Ba3SrZnCd (Amm2)

Ba3SrZnCd was modelled from Ba2Zn (I4/mmm) by replacing 50% of the Zn by Cd in an ordered pattern, then replacing 25% of the Ba by Sr in an ordered pattern.

How was it computed?
The geometry is from r2SCAN (500 eV cutoff) under symmetry constraints. Values from PBEsol and the machine-learned potential PET-MAD-S 1.6 follow a separate relaxation.

Computing times, on virtual CPUs of a shared AMD EPYC server
Method | k-points | One run
r2SCAN | 7×7×7 | 2.6 min on 1 CPU
PBEsol | 7×7×7 | 88 s on 1 CPU
r2SCAN+SOC | 7×7×7 | 3.5 min on 2 CPUs
PET-MAD-S 1.6 | n/a | under 1 s on 1 CPU
One run is the wall time to compute the 6-atom cell from scratch, at fixed geometry with those k-points, plus any analysis of its bands, orbitals and charges, which differs between methods.

The density of states is a broadened average over interpolated bands, and can be 20% or more from the value at the Fermi level itself.

Where are the atoms?
The crystal is orthorhombic (Amm2). Its primitive cell in POSCAR format:
Ba3SrZnCd
1.0
-2.9439 7.5571 0
-2.9471 -7.5558 0
0 0 5.9111
Cd Zn Sr Ba
1 1 1 3
Direct
0.0048 0.9952 0
0.5003 0.4997 0.5
0.6252 0.3748 0
0.1299 0.8701 0.5
0.8716 0.1284 0.5
0.3683 0.6317 0

What does the calculation predict?
Property | Method and value
Formation energy (eV/atom) | r2SCAN gives −0.192, PBEsol gives −0.165, PET-MAD-S 1.6 gives −0.184
Volume per atom (Å³) | r2SCAN gives 43.86, PBEsol gives 40.65, PET-MAD-S 1.6 gives 43.48
Bulk modulus (GPa) | PBEsol gives 17, PET-MAD-S 1.6 gives 15
Density of states within 0.4 eV of E_F (states/eV per atom) | r2SCAN gives 0.93, PBEsol gives 0.96
Shear modulus (GPa) | PBEsol gives 11, PET-MAD-S 1.6 gives 10
Debye temperature from elasticity (K) | PBEsol gives 150, PET-MAD-S 1.6 gives 140

It has no band gap in r2SCAN.

What is known of its stability?
At 0 K, r2SCAN finds no imaginary vibration at the zone centre.